Na2LaBiTe4 (P2/m)

The starting structure is a calculated one from the Alexandria database (agm004833228).

The geometry is from r2SCAN (our DFT code, 500 eV cutoff) under symmetry constraints. Single-point runs followed with the hybrid HSE06 (our DFT code). Values from PBEsol (our DFT code) and the machine-learned potential PET-OMat-S follow a separate relaxation.

Computing times, on virtual CPUs of a shared AMD EPYC server
Method | k-points | One run
r2SCAN (our DFT code) | 3×5×3 | 49 s on 1 CPU
PBEsol (our DFT code) | 3×5×3 | 27 s on 1 CPU
MS2 (VASP) | 3×5×3 | not given
OFR2 (VASP) | 3×5×3 | not given
DD-r2SCANH (VASP) | 2×3×2 | not given
HSE06 (our DFT code) | 2×4×2 | 1.8 min on 1 CPU
PET-OMat-S | n/a | under 1 s on 1 CPU
One run is the wall time to compute the 8-atom cell from scratch, at fixed geometry with those k-points, plus any analysis of its bands, orbitals and charges, which differs between methods. One run of DD-r2SCANH (VASP) leaves out the run for its permittivity. Semilocal runs correct the energies, forces and stresses of HSE06 (our DFT code) for a coarse k-mesh, and a single run's time leaves them out.

Spin-orbit coupling is left out of the properties listed below, though the crystal holds Bi and Te. The HSE06 k-mesh is coarse, which can put its gap about 0.05 eV off.

The crystal is monoclinic (P2/m). Its primitive cell in POSCAR format:
Na2LaBiTe4
1.0
7.9105 0 0.0037
0 4.5713 0
-2.6436 0 7.5229
Na Te La Bi
2 4 1 1
Direct
0 0 0
0.5 0.5 0
0.2534 0 0.7423
0.7466 0 0.2577
0.2598 0.5 0.2599
0.7402 0.5 0.7401
0 0.5 0.5
0.5 0 0.5

Na has 6 Te at 3.24 to 3.31 Å; La has 6 Te at 3.23 to 3.24 Å; Bi has 6 Te at 3.17 to 3.18 Å.

At 0 K, r2SCAN finds no imaginary vibration at the zone centre.

Property | r2SCAN | HSE06 | PBEsol | PET-OMat-S
Band gap (eV) | 1.60 | 1.79 | 1.27 | n/a
Formation energy (eV/atom) | −1.147 | n/a | −0.931 | −0.972
Volume per atom (Å³) | 34.01 | n/a | 32.82 | 34.48
Mean static permittivity | 33.0 | n/a | 27.1 | n/a
Bulk modulus (GPa) | n/a | n/a | 29 | 26
Harmonic-mean electron mass (m_e) | 0.260 | n/a | 0.234 | n/a
Harmonic-mean hole mass (m_e) | 0.41 | 0.38 | n/a | n/a
Long-wavelength refractive index | 2.92 | n/a | 3.15 | n/a
Shear modulus (GPa) | n/a | n/a | 16 | 14

In r2SCAN the gap is indirect; the valence edge is mainly Te p. Local-orbital optB88-vdW in the program CP2K has no result, as it failed a test of convergence.